Relaxed structures: Li2BaAs2

Films of Li2BaAs2 with (100) faces were cut to different thicknesses. Each has the bulk's composition, and bare surfaces. Indices refer to the conventional cell of the ordered crystal (I4/mmm). The in-plane lattice was held at the bulk's, and all atoms relaxed.

Li2BaAs2 (I4/mmm), relaxed in HSE06:
{"group": "I4/mmm", "cell": {"a": 4.533, "c": 10.649}, "sites": [["As", "4e", 0, 0, 0.3819], ["Ba", "2a", 0, 0, 0], ["Li", "4d", 0, 0.5, 0.25]]}

The (100) surface of Li2BaAs2 (I4/mmm), 6.7 Å film, relaxed in HSE06:
15
Lattice="10.651 0 0 0 4.5334 0 0 0 17.4894" pbc="T T F"
Li 1.633 0 5.672
Li 9.018 0 5.672
As 1.272 2.267 6.474
As 9.379 2.267 6.474
Ba 5.326 2.267 6.748
Ba 0 0 8.745
As 4.069 0 8.745
As 6.582 0 8.745
Li 2.514 2.267 8.745
Li 8.137 2.267 8.745
Ba 5.326 2.267 10.741
As 1.272 2.267 11.016
As 9.379 2.267 11.016
Li 1.633 0 11.817
Li 9.018 0 11.817

The (100) surface of Li2BaAs2 (I4/mmm), 6.7 Å film, relaxed in PBEsol:
15
Lattice="10.538 0 0 0 4.495 0 0 0 17.4894" pbc="T T F"
Li 1.66 0 5.689
Li 8.878 0 5.689
As 1.268 2.248 6.513
As 9.27 2.248 6.513
Ba 5.269 2.248 6.747
Ba 0 0 8.745
As 4.007 0 8.745
As 6.531 0 8.745
Li 2.507 2.248 8.745
Li 8.031 2.248 8.745
Ba 5.269 2.248 10.742
As 1.268 2.248 10.976
As 9.27 2.248 10.976
Li 1.66 0 11.8
Li 8.878 0 11.8

The (100) surface of Li2BaAs2 (I4/mmm), 6.7 Å film, relaxed in r2SCAN:
15
Lattice="10.6666 0 0 0 4.5472 0 0 0 17.4894" pbc="T T F"
Li 1.641 0 5.658
Li 9.026 0 5.658
As 1.276 2.274 6.474
As 9.391 2.274 6.474
Ba 5.333 2.274 6.731
Ba 0 0 8.745
As 4.075 0 8.745
As 6.592 0 8.745
Li 2.527 2.274 8.745
Li 8.14 2.274 8.745
Ba 5.333 2.274 10.759
As 1.276 2.274 11.016
As 9.391 2.274 11.016
Li 1.641 0 11.831
Li 9.026 0 11.831

The (100) surface of Li2BaAs2 (I4/mmm), 9.0 Å film, relaxed in HSE06:
20
Lattice="10.651 0 0 0 4.5334 0 0 0 19.7341" pbc="T T F"
Li 2.114 0 6.258
Li 8.537 0 6.258
Ba 5.326 2.267 6.607
As 1.248 2.267 6.689
As 9.403 2.267 6.689
As 4.038 0 8.47
As 6.613 0 8.47
Ba 0 0 8.777
Li 2.621 2.267 8.827
Li 8.03 2.267 8.827
Li 2.704 0 10.907
Li 7.947 0 10.907
Ba 5.326 2.267 10.958
As 1.287 2.267 11.264
As 9.364 2.267 11.264
As 4.077 0 13.046
As 6.574 0 13.046
Ba 0 0 13.127
Li 3.212 2.267 13.476
Li 7.44 2.267 13.476

The (100) surface of Li2BaAs2 (I4/mmm), 9.0 Å film, relaxed in PBEsol:
20
Lattice="10.538 0 0 0 4.495 0 0 0 19.7341" pbc="T T F"
Li 2.145 0 6.311
Li 8.393 0 6.311
Ba 5.269 2.248 6.621
As 1.246 2.248 6.743
As 9.292 2.248 6.743
As 3.966 0 8.465
As 6.572 0 8.465
Ba 0 0 8.803
Li 2.599 2.248 8.868
Li 7.939 2.248 8.868
Li 2.67 0 10.866
Li 7.868 0 10.866
Ba 5.269 2.248 10.931
As 1.303 2.248 11.269
As 9.235 2.248 11.269
As 4.023 0 12.991
As 6.515 0 12.991
Ba 0 0 13.113
Li 3.124 2.248 13.423
Li 7.414 2.248 13.423

The (100) surface of Li2BaAs2 (I4/mmm), 9.0 Å film, relaxed in r2SCAN:
20
Lattice="10.6666 0 0 0 4.5472 0 0 0 19.7341" pbc="T T F"
Li 2.121 0 6.256
Li 8.545 0 6.256
Ba 5.333 2.274 6.597
As 1.25 2.274 6.682
As 9.417 2.274 6.682
As 4.035 0 8.471
As 6.632 0 8.471
Ba 0 0 8.78
Li 2.625 2.274 8.82
Li 8.042 2.274 8.82
Li 2.708 0 10.914
Li 7.958 0 10.914
Ba 5.333 2.274 10.954
As 1.299 2.274 11.263
As 9.368 2.274 11.263
Ba 0 0 13.137
As 4.083 0 13.052
As 6.583 0 13.052
Li 3.212 2.274 13.478
Li 7.455 2.274 13.478

The (100) surface of Li2BaAs2 (I4/mmm), 11.2 Å film, relaxed in HSE06:
25
Lattice="10.651 0 0 0 4.5334 0 0 0 21.9788" pbc="T T F"
Li 1.686 0 5.674
Li 8.965 0 5.674
As 1.27 2.267 6.475
As 9.381 2.267 6.475
Ba 5.326 2.267 6.756
Ba 0 0 8.658
As 4.061 0 8.671
As 6.59 0 8.671
Li 2.573 2.267 8.74
Li 8.078 2.267 8.74
Li 2.598 0 10.989
Li 8.053 0 10.989
As 1.255 2.267 10.989
Ba 5.326 2.267 10.989
As 9.396 2.267 10.989
Li 2.573 2.267 13.239
Li 8.078 2.267 13.239
Ba 0 0 13.321
As 4.061 0 13.308
As 6.59 0 13.308
Ba 5.326 2.267 15.223
As 1.27 2.267 15.504
As 9.381 2.267 15.504
Li 1.686 0 16.305
Li 8.965 0 16.305

The (100) surface of Li2BaAs2 (I4/mmm), 11.2 Å film, relaxed in PBEsol:
25
Lattice="10.538 0 0 0 4.495 0 0 0 21.9788" pbc="T T F"
Li 1.733 0 5.747
Li 8.805 0 5.747
As 1.268 2.248 6.554
As 9.27 2.248 6.554
Ba 5.269 2.248 6.765
Ba 0 0 8.689
As 3.997 0 8.669
As 6.541 0 8.669
Li 2.559 2.248 8.778
Li 7.979 2.248 8.778
Li 2.574 0 10.989
Li 7.964 0 10.989
As 1.255 2.248 10.989
Ba 5.269 2.248 10.989
As 9.283 2.248 10.989
Li 2.559 2.248 13.201
Li 7.979 2.248 13.201
Ba 0 0 13.29
As 3.997 0 13.31
As 6.541 0 13.31
Ba 5.269 2.248 15.214
As 1.268 2.248 15.425
As 9.27 2.248 15.425
Li 1.733 0 16.232
Li 8.805 0 16.232

The (100) surface of Li2BaAs2 (I4/mmm), 11.2 Å film, relaxed in r2SCAN:
25
Lattice="10.6666 0 0 0 4.5472 0 0 0 21.9788" pbc="T T F"
Li 1.688 0 5.651
Li 8.979 0 5.651
As 1.276 2.274 6.466
As 9.391 2.274 6.466
Ba 5.333 2.274 6.735
Ba 0 0 8.652
As 4.064 0 8.668
As 6.603 0 8.668
Li 2.581 2.274 8.731
Li 8.085 2.274 8.731
Li 2.604 0 10.989
Li 8.063 0 10.989
As 1.261 2.274 10.989
Ba 5.333 2.274 10.989
As 9.405 2.274 10.989
Li 2.581 2.274 13.247
Li 8.085 2.274 13.247
Ba 0 0 13.327
As 4.064 0 13.311
As 6.603 0 13.311
Ba 5.333 2.274 15.244
As 1.276 2.274 15.513
As 9.391 2.274 15.513
Li 1.688 0 16.328
Li 8.979 0 16.328

The (100) surface of Li2BaAs2 (I4/mmm), 13.5 Å film, relaxed in HSE06:
30
Lattice="10.651 0 0 0 4.5334 0 0 0 24.2236" pbc="T T F"
Li 1.925 0 5.97
Li 8.726 0 5.97
As 1.257 2.267 6.583
As 9.395 2.267 6.583
Ba 5.326 2.267 6.666
As 4.049 0 8.545
As 6.602 0 8.545
Ba 0 0 8.709
Li 2.592 2.267 8.775
Li 8.059 2.267 8.775
Li 2.638 0 10.924
Li 8.013 0 10.924
Ba 5.326 2.267 10.974
As 1.26 2.267 11.087
As 9.391 2.267 11.087
As 4.065 0 13.137
As 6.586 0 13.137
Ba 0 0 13.25
Li 2.687 2.267 13.3
Li 7.964 2.267 13.3
Li 2.734 0 15.448
Li 7.917 0 15.448
Ba 5.326 2.267 15.514
As 1.277 2.267 15.679
As 9.374 2.267 15.679
Ba 0 0 17.558
As 4.069 0 17.641
As 6.582 0 17.641
Li 3.4 2.267 18.254
Li 7.251 2.267 18.254

The (100) surface of Li2BaAs2 (I4/mmm), 13.5 Å film, relaxed in PBEsol:
30
Lattice="10.538 0 0 0 4.495 0 0 0 24.2236" pbc="T T F"
Li 2.131 0 6.271
Li 8.407 0 6.271
As 1.249 2.248 6.696
Ba 5.269 2.248 6.651
As 9.289 2.248 6.696
As 3.975 0 8.515
As 6.563 0 8.515
Ba 0 0 8.779
Li 2.574 2.248 8.842
Li 7.964 2.248 8.842
Li 2.607 0 10.912
Li 7.931 0 10.912
Ba 5.269 2.248 10.958
As 1.265 2.248 11.138
As 9.273 2.248 11.138
As 4.004 0 13.086
As 6.534 0 13.086
Ba 0 0 13.266
Li 2.662 2.248 13.312
Li 7.876 2.248 13.312
Li 2.695 0 15.382
Li 7.843 0 15.382
Ba 5.269 2.248 15.445
As 1.294 2.248 15.708
As 9.244 2.248 15.708
As 4.02 0 17.528
As 6.518 0 17.528
Ba 0 0 17.572
Li 3.138 2.248 17.953
Li 7.4 2.248 17.953

The (100) surface of Li2BaAs2 (I4/mmm), 13.5 Å film, relaxed in r2SCAN:
30
Lattice="10.6666 0 0 0 4.5472 0 0 0 24.2236" pbc="T T F"
Li 1.977 0 6.006
Li 8.689 0 6.006
As 1.258 2.274 6.579
Ba 5.333 2.274 6.636
As 9.409 2.274 6.579
As 4.048 0 8.53
As 6.619 0 8.53
Ba 0 0 8.707
Li 2.597 2.274 8.763
Li 8.07 2.274 8.763
Li 2.642 0 10.923
Li 8.025 0 10.923
Ba 5.333 2.274 10.965
As 1.267 2.274 11.086
As 9.399 2.274 11.086
As 4.066 0 13.137
As 6.601 0 13.137
Ba 0 0 13.258
Li 2.691 2.274 13.301
Li 7.975 2.274 13.301
Li 2.737 0 15.46
Li 7.93 0 15.46
Ba 5.333 2.274 15.516
As 1.286 2.274 15.694
As 9.381 2.274 15.694
Ba 0 0 17.587
As 4.075 0 17.645
As 6.591 0 17.645
Li 3.356 2.274 18.217
Li 7.31 2.274 18.217
